Relaxed structures: Cs2IBr

In Cs2IBr, one Br atom in 8 was replaced by Se or Te. All runs used one cell of 32 atoms, in which the atoms and the lattice relaxed.

Se substituting for Br in Cs2IBr (P4/mmm), 1 in 8, spin-polarized, relaxed in PBEsol (VASP):
{"group": "I4/mmm", "cell": {"a": 14.907, "c": 14.91}, "sites": [["Br", "2a", 0, 0, 0], ["Br", "4c", 0, 0.5, 0], ["Br", "8h", 0.2494, 0.2494, 0], ["Cs", "4d", 0, 0.5, 0.25], ["Cs", "4e", 0, 0, 0.2477], ["Cs", "8f", 0.25, 0.25, 0.25], ["Cs", "8i", 0, 0.2499, 0], ["Cs", "8j", 0, 0.2519, 0.5], ["I", "16n", 0, 0.2501, 0.2499], ["Se", "2b", 0, 0, 0.5]]}

Te substituting for Br in Cs2IBr (P4/mmm), 1 in 8, spin-polarized, relaxed in PBEsol (VASP):
{"group": "I4/mmm", "cell": {"a": 14.952, "c": 14.949}, "sites": [["Br", "2a", 0, 0, 0], ["Br", "4c", 0, 0.5, 0], ["Br", "8h", 0.2482, 0.2482, 0], ["Cs", "4d", 0, 0.5, 0.25], ["Cs", "4e", 0, 0, 0.241], ["Cs", "8f", 0.25, 0.25, 0.25], ["Cs", "8i", 0, 0.2499, 0], ["Cs", "8j", 0, 0.2582, 0.5], ["I", "16n", 0, 0.2503, 0.2498], ["Te", "2b", 0, 0, 0.5]]}
